Relaxed structures: Cu6Hf2TaAs6

Biaxial strain was applied to Cu6Hf2TaAs6 in the (11-20) plane. Positive strain is tensile. Indices refer to the conventional cell of the ordered crystal (P-31m). On the hexagonal axes of the simpler crystal in which Ta and Hf aren't told apart, (11-20) is of the type {10-10}. The atoms and the rest of the lattice relaxed, so that the only stress is the imposed one.

Cu6Hf2TaAs6 (P-31m), relaxed in PBEsol (GPAW):
{"group": "P-31m", "cell": {"a": 6.721, "c": 6.297}, "sites": [["As", "6k", 0, 0.3277, 0.2421], ["Cu", "6k", 0, 0.3371, 0.633], ["Hf", "2c", "1/3", "2/3", 0], ["Ta", "1a", 0, 0, 0]]}

Cu6Hf2TaAs6 (P-31m), relaxed in optPBE-vdW (VASP):
{"group": "P-31m", "cell": {"a": 6.823, "c": 6.464}, "sites": [["As", "6k", 0, 0.328, 0.2377], ["Cu", "6k", 0, 0.3364, 0.6267], ["Hf", "2c", "1/3", "2/3", 0], ["Ta", "1a", 0, 0, 0]]}

Cu6Hf2TaAs6 (P-31m), -3% biaxial strain in the (11-20) plane, relaxed in r2SCAN (VASP):
{"group": "C2/m", "cell": {"a": 6.944, "b": 11.302, "c": 6.187, "beta": 91.53}, "sites": [["As", "4i", 0.17, 0.5, 0.7605], ["As", "8j", 0.1649, 0.1636, 0.7565], ["Cu", "4i", 0.1556, 0.5, 0.3698], ["Cu", "8j", 0.1612, 0.1672, 0.3632], ["Hf", "4g", 0, 0.3314, 0], ["Ta", "2a", 0, 0, 0]]}

Cu6Hf2TaAs6 (P-31m), -3% biaxial strain in the (11-20) plane, relaxed in PBEsol (GPAW):
{"group": "C2/m", "cell": {"a": 6.956, "b": 11.293, "c": 6.108, "beta": 91.92}, "sites": [["As", "4i", 0.1695, 0.5, 0.76], ["As", "8j", 0.1635, 0.163, 0.7546], ["Cu", "4i", 0.1557, 0.5, 0.3647], ["Cu", "8j", 0.1635, 0.1677, 0.3567], ["Hf", "4g", 0, 0.3312, 0], ["Ta", "2a", 0, 0, 0]]}

Cu6Hf2TaAs6 (P-31m), -3% biaxial strain in the (11-20) plane, relaxed in optPBE-vdW (VASP):
{"group": "C2/m", "cell": {"a": 7.06, "b": 11.464, "c": 6.269, "beta": 91.64}, "sites": [["As", "4i", 0.1708, 0.5, 0.7633], ["As", "8j", 0.1653, 0.1633, 0.7591], ["Cu", "4i", 0.1541, 0.5, 0.3698], ["Cu", "8j", 0.1606, 0.1674, 0.3636], ["Hf", "4g", 0, 0.3311, 0], ["Ta", "2a", 0, 0, 0]]}

Cu6Hf2TaAs6 (P-31m), -1.5% biaxial strain in the (11-20) plane, relaxed in r2SCAN (VASP):
{"group": "C2/m", "cell": {"a": 6.833, "b": 11.477, "c": 6.283, "beta": 90.77}, "sites": [["As", "4i", 0.1707, 0.5, 0.7603], ["As", "8j", 0.1646, 0.1638, 0.7578], ["Cu", "4i", 0.1595, 0.5, 0.3722], ["Cu", "8j", 0.1647, 0.1675, 0.368], ["Hf", "4g", 0, 0.3322, 0], ["Ta", "2a", 0, 0, 0]]}

Cu6Hf2TaAs6 (P-31m), -1.5% biaxial strain in the (11-20) plane, relaxed in PBEsol (GPAW):
{"group": "C2/m", "cell": {"a": 6.837, "b": 11.467, "c": 6.202, "beta": 90.95}, "sites": [["As", "4i", 0.1711, 0.5, 0.759], ["As", "8j", 0.1639, 0.1634, 0.7562], ["Cu", "4i", 0.1589, 0.5, 0.3659], ["Cu", "8j", 0.1657, 0.1682, 0.3616], ["Hf", "4g", 0, 0.3322, 0], ["Ta", "2a", 0, 0, 0]]}

Cu6Hf2TaAs6 (P-31m), -1.5% biaxial strain in the (11-20) plane, relaxed in optPBE-vdW (VASP):
{"group": "C2/m", "cell": {"a": 6.94, "b": 11.642, "c": 6.366, "beta": 90.85}, "sites": [["As", "4i", 0.1713, 0.5, 0.7629], ["As", "8j", 0.1647, 0.1636, 0.7605], ["Cu", "4i", 0.1586, 0.5, 0.3716], ["Cu", "8j", 0.1644, 0.1678, 0.3681], ["Hf", "4g", 0, 0.3321, 0], ["Ta", "2a", 0, 0, 0]]}

Cu6Hf2TaAs6 (P-31m), +1.5% biaxial strain in the (11-20) plane, relaxed in r2SCAN (VASP):
{"group": "C2/m", "cell": {"a": 6.631, "b": 11.826, "c": 6.475, "beta": 90.75}, "sites": [["As", "4i", 0.1723, 0.5, 0.2405], ["As", "8j", 0.164, 0.1644, 0.2392], ["Cu", "4i", 0.1681, 0.5, 0.6249], ["Cu", "8j", 0.1712, 0.1682, 0.6228], ["Hf", "4g", 0, 0.3342, 0], ["Ta", "2a", 0, 0, 0]]}

Cu6Hf2TaAs6 (P-31m), +1.5% biaxial strain in the (11-20) plane, relaxed in PBEsol (GPAW):
{"group": "C2/m", "cell": {"a": 6.612, "b": 11.817, "c": 6.391, "beta": 90.93}, "sites": [["As", "4i", 0.1735, 0.5, 0.2427], ["As", "8j", 0.1636, 0.1642, 0.2404], ["Cu", "4i", 0.167, 0.5, 0.6316], ["Cu", "8j", 0.1716, 0.1688, 0.6277], ["Hf", "4g", 0, 0.3344, 0], ["Ta", "2a", 0, 0, 0]]}

Cu6Hf2TaAs6 (P-31m), +1.5% biaxial strain in the (11-20) plane, relaxed in optPBE-vdW (VASP):
{"group": "C2/m", "cell": {"a": 6.716, "b": 11.996, "c": 6.56, "beta": 90.84}, "sites": [["As", "4i", 0.1725, 0.5, 0.2379], ["As", "8j", 0.1635, 0.1643, 0.2363], ["Cu", "4i", 0.1683, 0.5, 0.6249], ["Cu", "8j", 0.172, 0.1684, 0.6225], ["Hf", "4g", 0, 0.3344, 0], ["Ta", "2a", 0, 0, 0]]}

Cu6Hf2TaAs6 (P-31m), +3% biaxial strain in the (11-20) plane, relaxed in r2SCAN (VASP):
{"group": "C2/m", "cell": {"a": 6.538, "b": 12.001, "c": 6.57, "beta": 91.45}, "sites": [["As", "4i", 0.173, 0.5, 0.2403], ["As", "8j", 0.1639, 0.1646, 0.2378], ["Cu", "4i", 0.1724, 0.5, 0.6229], ["Cu", "8j", 0.1743, 0.1682, 0.6185], ["Hf", "4g", 0, 0.3351, 0], ["Ta", "2a", 0, 0, 0]]}

Cu6Hf2TaAs6 (P-31m), +3% biaxial strain in the (11-20) plane, relaxed in PBEsol (GPAW):
{"group": "C2/m", "cell": {"a": 6.507, "b": 11.991, "c": 6.487, "beta": 91.82}, "sites": [["As", "4i", 0.1748, 0.5, 0.2431], ["As", "8j", 0.1634, 0.1646, 0.2389], ["Cu", "4i", 0.1708, 0.5, 0.6301], ["Cu", "8j", 0.1748, 0.1689, 0.6227], ["Hf", "4g", 0, 0.3357, 0], ["Ta", "2a", 0, 0, 0]]}

Cu6Hf2TaAs6 (P-31m), +3% biaxial strain in the (11-20) plane, relaxed in optPBE-vdW (VASP):
{"group": "C2/m", "cell": {"a": 6.615, "b": 12.174, "c": 6.658, "beta": 91.67}, "sites": [["As", "4i", 0.1738, 0.5, 0.2383], ["As", "8j", 0.1632, 0.1647, 0.2344], ["Cu", "4i", 0.1725, 0.5, 0.6243], ["Cu", "8j", 0.1751, 0.1684, 0.6173], ["Hf", "4g", 0, 0.3359, 0], ["Ta", "2a", 0, 0, 0]]}

Cu6Hf2TaAs6 (P-31m), +3% biaxial strain in the (11-20) plane, other dimensions held, relaxed in r2SCAN (VASP):
{"group": "C2/m", "cell": {"a": 6.727, "b": 12.001, "c": 6.57, "beta": 90.0}, "sites": [["As", "4i", 0.1712, 0.5, 0.7606], ["As", "8j", 0.1624, 0.1643, 0.762], ["Cu", "4i", 0.1703, 0.5, 0.3752], ["Cu", "8j", 0.1734, 0.168, 0.3786], ["Hf", "4g", 0, 0.3342, 0], ["Ta", "2a", 0, 0, 0]]}

Cu6Hf2TaAs6 (P-31m), +3% biaxial strain in the (11-20) plane, other dimensions held, relaxed in PBEsol (GPAW):
{"group": "C2/m", "cell": {"a": 6.722, "b": 11.991, "c": 6.486, "beta": 90.0}, "sites": [["As", "4i", 0.1715, 0.5, 0.7583], ["As", "8j", 0.1617, 0.1641, 0.7598], ["Cu", "4i", 0.1698, 0.5, 0.3682], ["Cu", "8j", 0.1744, 0.1685, 0.3714], ["Hf", "4g", 0, 0.3342, 0], ["Ta", "2a", 0, 0, 0]]}

Cu6Hf2TaAs6 (P-31m), +3% biaxial strain in the (11-20) plane, other dimensions held, relaxed in optPBE-vdW (VASP):
{"group": "C2/m", "cell": {"a": 6.824, "b": 12.174, "c": 6.657, "beta": 90.0}, "sites": [["As", "4i", 0.1711, 0.5, 0.7636], ["As", "8j", 0.1619, 0.1642, 0.765], ["Cu", "4i", 0.1705, 0.5, 0.3754], ["Cu", "8j", 0.174, 0.1681, 0.3782], ["Hf", "4g", 0, 0.3343, 0], ["Ta", "2a", 0, 0, 0]]}
